Relaxed structures: Bi5SbTe9

In a sheet of Bi5SbTe9, a fraction x of the Te atoms was replaced by Se. Every composition used one cell of 15 atoms with 9 of these sites, and the atoms and the in-plane lattice relaxed.

A sheet of Bi5SbTe9, relaxed in r2SCAN+D4:
15
Lattice="0.8233 -4.2805 0 10.7309 4.2834 0 0 0 20.6442" pbc="T T F"
Te 1.651 -1.902 6.555
Te 9.076 -0.474 6.56
Te 4.956 0.953 6.578
Bi 6.617 -0.947 8.302
Bi 2.467 0.474 8.283
Bi 9.91 1.906 8.278
Te 11.543 0.001 10.342
Te 4.122 -1.427 10.35
Te 7.445 1.432 10.361
Bi 1.636 -1.905 12.386
Sb 9.059 -0.477 12.367
Bi 4.967 0.955 12.378
Te 9.82 1.889 14.035
Te 6.687 -0.933 14.07
Te 2.476 0.476 14.11

A sheet of Bi5SbTe8Se, relaxed in r2SCAN:
15
Lattice="0.8232 -4.2797 0 10.7114 4.2793 0 0 0 20.4669" pbc="T T F"
Te 1.67 -1.898 6.459
Te 9.077 -0.473 6.455
Te 4.937 0.95 6.453
Bi 6.606 -0.948 8.176
Bi 2.461 0.473 8.194
Bi 9.904 1.905 8.194
Te 7.428 1.429 10.236
Te 4.129 -1.425 10.31
Te 11.531 -0.001 10.261
Sb 8.97 -0.494 12.31
Bi 5.008 0.963 12.283
Bi 1.616 -1.908 12.351
Se 6.7 -0.93 13.735
Te 2.5 0.481 14.045
Te 9.739 1.873 13.979

A sheet of Bi5SbTe8Se, relaxed in PBEsol:
15
Lattice="0.8122 -4.223 0 10.5705 4.2227 0 0 0 20.4669" pbc="T T F"
Te 1.652 -1.872 6.472
Te 8.953 -0.468 6.466
Te 4.866 0.936 6.478
Bi 6.514 -0.937 8.211
Bi 2.43 0.467 8.231
Bi 9.776 1.88 8.205
Te 7.338 1.411 10.24
Te 4.072 -1.406 10.299
Te 11.363 -0.004 10.272
Bi 1.597 -1.882 12.324
Sb 8.869 -0.484 12.256
Bi 4.943 0.951 12.282
Se 6.61 -0.918 13.727
Te 9.614 1.849 13.946
Te 2.466 0.474 14.032

A sheet of Bi5SbTe3Se6, relaxed in r2SCAN:
15
Lattice="0.7973 -4.1455 0 10.391 4.148 0 0 0 20.19" pbc="T T F"
Se 1.591 -1.843 6.479
Se 4.754 0.914 6.489
Se 8.896 -0.438 6.574
Bi 6.429 -0.913 7.961
Bi 2.355 0.453 7.978
Bi 9.663 1.858 8.118
Te 4.023 -1.376 10.089
Se 0.034 0.007 10.064
Te 7.19 1.383 10.093
Bi 1.542 -1.853 12.02
Bi 4.791 0.922 12.148
Sb 8.722 -0.472 12.22
Se 2.329 0.448 13.563
Se 6.495 -0.9 13.661
Te 9.505 1.828 13.909

A sheet of Bi5SbTe3Se6, relaxed in PBEsol:
15
Lattice="0.788 -4.0971 0 10.2683 4.0993 0 0 0 20.19" pbc="T T F"
Se 1.567 -1.823 6.496
Se 4.671 0.898 6.503
Se 8.795 -0.433 6.578
Bi 6.342 -0.905 7.975
Bi 2.319 0.446 8.029
Bi 9.549 1.837 8.135
Te 3.985 -1.358 10.086
Se 11.054 0.002 10.096
Te 7.093 1.364 10.09
Bi 1.531 -1.83 12.016
Sb 8.659 -0.459 12.121
Bi 4.747 0.913 12.163
Se 6.447 -0.884 13.64
Se 2.297 0.442 13.578
Te 9.393 1.807 13.858

A sheet of Bi5SbTe3Se6, relaxed in r2SCAN+D4:
15
Lattice="0.7935 -4.1256 0 10.3365 4.1272 0 0 0 20.19" pbc="T T F"
Se 1.582 -1.835 6.475
Se 4.728 0.909 6.486
Se 8.85 -0.437 6.571
Bi 6.395 -0.909 7.965
Bi 2.343 0.451 7.982
Bi 9.613 1.849 8.121
Te 4.001 -1.37 10.087
Se 0.026 0.005 10.071
Te 7.154 1.376 10.094
Bi 1.533 -1.844 12.019
Bi 4.766 0.917 12.149
Sb 8.685 -0.469 12.207
Se 2.317 0.446 13.57
Se 6.461 -0.896 13.66
Te 9.457 1.819 13.908

A sheet of Bi5SbTe2Se7, relaxed in r2SCAN:
15
Lattice="0.7918 -4.1169 0 10.3077 4.1172 0 0 0 20.1439" pbc="T T F"
Se 8.666 -0.468 6.435
Se 1.683 -1.811 6.531
Se 4.749 0.913 6.468
Bi 9.525 1.832 7.927
Bi 6.327 -0.918 7.991
Bi 2.428 0.467 8.092
Se 3.962 -1.373 10.12
Te 11.069 -0.005 10.066
Te 7.173 1.38 10.089
Bi 4.724 0.909 12.048
Bi 1.593 -1.828 12.159
Sb 8.686 -0.464 12.192
Se 6.37 -0.909 13.588
Se 9.454 1.818 13.639
Se 2.387 0.459 13.676

A sheet of Bi5SbTe2Se7, relaxed in PBEsol:
15
Lattice="0.7828 -4.0698 0 10.1927 4.0706 0 0 0 20.1439" pbc="T T F"
Se 8.556 -0.464 6.441
Se 1.67 -1.789 6.536
Se 4.689 0.902 6.489
Bi 9.419 1.812 7.93
Bi 6.245 -0.909 8.034
Bi 2.401 0.462 8.123
Se 3.919 -1.356 10.105
Te 10.926 -0.009 10.072
Te 7.108 1.367 10.095
Bi 4.672 0.899 12.036
Bi 1.582 -1.806 12.129
Sb 8.6 -0.456 12.16
Se 6.288 -0.901 13.58
Se 9.362 1.801 13.621
Se 2.364 0.455 13.669

A sheet of Bi5SbSe9, relaxed in r2SCAN:
15
Lattice="0.781 -4.0605 0 10.1725 4.0619 0 0 0 19.9593" pbc="T T F"
Se 1.564 -1.805 6.478
Se 8.613 -0.449 6.485
Se 4.699 0.904 6.482
Bi 6.274 -0.899 8.04
Bi 2.342 0.45 8.029
Bi 9.394 1.807 8.048
Se 3.91 -1.353 10.012
Se 0.015 0.003 9.976
Se 7.038 1.354 9.993
Bi 1.547 -1.808 11.919
Sb 8.574 -0.456 11.928
Bi 4.713 0.907 11.903
Se 6.36 -0.882 13.447
Se 9.284 1.786 13.423
Se 2.348 0.452 13.473

A sheet of Bi5SbSe9, relaxed in r2SCAN+D4:
15
Lattice="0.7772 -4.0409 0 10.1243 4.0425 0 0 0 19.9593" pbc="T T F"
Se 1.556 -1.796 6.475
Se 8.571 -0.447 6.482
Se 4.677 0.9 6.481
Bi 6.243 -0.894 8.046
Bi 2.331 0.448 8.033
Bi 9.349 1.798 8.05
Se 3.891 -1.347 10.009
Se 0.011 0.002 9.977
Se 7.007 1.348 9.995
Bi 1.539 -1.799 11.916
Sb 8.536 -0.453 11.921
Bi 4.691 0.902 11.901
Se 6.328 -0.878 13.449
Se 9.242 1.778 13.424
Se 2.337 0.449 13.477
